Trigonal Zr2Pt2GeC from first principles

This crystal was derived from Zr2Pt2GeSi (R3m; itself made from TiPtGe by substitution) by replacing Si by C.

Method
Our DFT code relaxed the cell in r2SCAN, with our DFT code's soft PAW datasets, plane waves to 500 eV, Gaussian smearing of 0.02 eV. That geometry also served for the hybrid HSE06 (our DFT code). A copy was also relaxed with PBEsol (our DFT code).

Computing times, on virtual CPUs of a shared AMD EPYC server
Method | k-points | One run
r2SCAN (our DFT code) | 7×7×7 | 53 s on 1 CPU
PBEsol (our DFT code) | 7×7×7 | 42 s on 1 CPU
TASK (GPAW) | 7×7×7 | not given
HLE17 (VASP) | 7×7×7 | not given
HSE06 (our DFT code) | 4×4×4 | 86 s on 1 CPU
B3PW91 (VASP) | 4×4×4 | not given
One run is the wall time to compute the 6-atom cell from scratch, at fixed geometry with those k-points, plus any analysis of its bands, orbitals and charges, which differs between methods.

A machine-learned potential finds that this structure, once disturbed, distorts and gains at least 251 meV per atom. Spin-orbit coupling is left out of the properties listed below, though the crystal holds Pt. The formation energy's elemental references include diamond-cubic C.

Structure
The crystal is trigonal (R3m). Its primitive cell in extended XYZ format, in Å:
6
Lattice="4.2602 0 0 -2.1301 -3.6894 0 0 2.4596 -6.913" pbc="T T T"
C 2.13 -1.23 -1.6
Ge 0 0 -5.231
Zr 0 0 -0.099
Zr 0 -2.46 -3.371
Pt 0 0 -2.627
Pt 2.13 1.23 -6.082

Properties
Property | r2SCAN | HSE06 | PBEsol
Band gap (eV) | 0.40 | 0.75 | 0.39
Formation energy (eV/atom) | −0.349 | n/a | −0.237
Volume per atom (Å³) | 18.11 | n/a | 17.77
Harmonic-mean electron mass (m_e) | 0.122 | n/a | 0.141
Harmonic-mean hole mass (m_e) | 0.24 | n/a | 0.27
Highest TO phonon at Γ (cm⁻¹) | n/a | n/a | 271

In r2SCAN the gap is direct; the valence edge is mainly Zr d. The hybrid B3PW91 in the program VASP disagrees on the band gap, giving 1.17 eV. The machine-learned potential SevenNet-0 has no result, as it relaxes the crystal to another structure.

Stability
At 0 K, PBEsol finds it unstable against strain.